Relaxed structures: CdGa2S4

In CdGa2S4, one Ga atom in 10 (site 2 of 2) was replaced by Si or Zn. All runs used one cell of 35 atoms, in which the atoms and the lattice relaxed.

Si substituting for Ga (site 2 of 2) in CdGa2S4 (I-4), 1 in 10, relaxed in PBE (GPAW):
{"group": "I-4", "cell": {"a": 12.677, "c": 10.436}, "sites": [["Cd", "2a", 0, 0, 0], ["Cd", "8g", 0.1028, 0.3025, 0.4944], ["Ga", "2d", 0, 0.5, 0.75], ["Ga", "8g", 0.0953, 0.7992, 0.2507], ["Ga", "8g", 0.099, 0.2991, 0.9983], ["S", "8g", 0.0405, 0.6534, 0.8635], ["S", "8g", 0.0474, 0.1307, 0.6229], ["S", "8g", 0.0553, 0.1597, 0.1356], ["S", "8g", 0.0612, 0.6468, 0.3664], ["S", "8g", 0.2359, 0.2506, 0.8601], ["Si", "2b", 0, 0, 0.5]]}

Zn substituting for Ga (site 2 of 2) in CdGa2S4 (I-4), 1 in 10, spin-polarized, relaxed in PBE (GPAW):
{"group": "I-4", "cell": {"a": 12.616, "c": 10.426}, "sites": [["Cd", "2a", 0, 0, 0], ["Cd", "8g", 0.0987, 0.2994, 0.5028], ["Ga", "2d", 0, 0.5, 0.75], ["Ga", "8g", 0.101, 0.2996, 0.0009], ["Ga", "8g", 0.1015, 0.8006, 0.2504], ["S", "8g", 0.0381, 0.6533, 0.865], ["S", "8g", 0.0481, 0.1404, 0.6359], ["S", "8g", 0.0524, 0.1607, 0.1356], ["S", "8g", 0.0607, 0.6467, 0.3645], ["S", "8g", 0.2409, 0.2533, 0.8668], ["Zn", "2b", 0, 0, 0.5]]}
